Relaxed structures: YReOs2Si2

Hydrostatic pressure was applied to YReOs2Si2. The atoms and the lattice relaxed at each pressure.

YReOs2Si2 (Cmmm), relaxed in optB86b-vdW (VASP):
{"group": "Cmmm", "cell": {"a": 5.567, "b": 9.231, "c": 3.832}, "sites": [["Os", "4f", 0.25, 0.25, 0.5], ["Re", "2c", 0, 0.5, 0.5], ["Si", "4i", 0, 0.3273, 0], ["Y", "2a", 0, 0, 0]]}

YReOs2Si2 (Cmmm), at 1.5 GPa, relaxed in PBE (GPAW):
{"group": "Cmmm", "cell": {"a": 5.557, "b": 9.231, "c": 3.836}, "sites": [["Os", "4f", 0.25, 0.25, 0.5], ["Re", "2c", 0, 0.5, 0.5], ["Si", "4i", 0, 0.3272, 0], ["Y", "2a", 0, 0, 0]]}

YReOs2Si2 (Cmmm), at 1.5 GPa, relaxed in optB86b-vdW (VASP):
{"group": "Cmmm", "cell": {"a": 5.552, "b": 9.209, "c": 3.825}, "sites": [["Os", "4f", 0.25, 0.25, 0.5], ["Re", "2c", 0, 0.5, 0.5], ["Si", "4i", 0, 0.3273, 0], ["Y", "2a", 0, 0, 0]]}

YReOs2Si2 (Cmmm), at 3 GPa, relaxed in PBE (GPAW):
{"group": "Cmmm", "cell": {"a": 5.543, "b": 9.209, "c": 3.83}, "sites": [["Os", "4f", 0.25, 0.25, 0.5], ["Re", "2c", 0, 0.5, 0.5], ["Si", "4i", 0, 0.3272, 0], ["Y", "2a", 0, 0, 0]]}

YReOs2Si2 (Cmmm), at 3 GPa, relaxed in optB86b-vdW (VASP):
{"group": "Cmmm", "cell": {"a": 5.538, "b": 9.188, "c": 3.819}, "sites": [["Os", "4f", 0.25, 0.25, 0.5], ["Re", "2c", 0, 0.5, 0.5], ["Si", "4i", 0, 0.3272, 0], ["Y", "2a", 0, 0, 0]]}

YReOs2Si2 (Cmmm), at 4.5 GPa, relaxed in PBE (GPAW):
{"group": "Cmmm", "cell": {"a": 5.529, "b": 9.188, "c": 3.823}, "sites": [["Os", "4f", 0.25, 0.25, 0.5], ["Re", "2c", 0, 0.5, 0.5], ["Si", "4i", 0, 0.3272, 0], ["Y", "2a", 0, 0, 0]]}

YReOs2Si2 (Cmmm), at 4.5 GPa, relaxed in optB86b-vdW (VASP):
{"group": "Cmmm", "cell": {"a": 5.525, "b": 9.168, "c": 3.812}, "sites": [["Os", "4f", 0.25, 0.25, 0.5], ["Re", "2c", 0, 0.5, 0.5], ["Si", "4i", 0, 0.3272, 0], ["Y", "2a", 0, 0, 0]]}

YReOs2Si2 (Cmmm), at 6 GPa, relaxed in PBE (GPAW):
{"group": "Cmmm", "cell": {"a": 5.515, "b": 9.168, "c": 3.817}, "sites": [["Os", "4f", 0.25, 0.25, 0.5], ["Re", "2c", 0, 0.5, 0.5], ["Si", "4i", 0, 0.3271, 0], ["Y", "2a", 0, 0, 0]]}

YReOs2Si2 (Cmmm), at 6 GPa, relaxed in optB86b-vdW (VASP):
{"group": "Cmmm", "cell": {"a": 5.512, "b": 9.148, "c": 3.806}, "sites": [["Os", "4f", 0.25, 0.25, 0.5], ["Re", "2c", 0, 0.5, 0.5], ["Si", "4i", 0, 0.3272, 0], ["Y", "2a", 0, 0, 0]]}
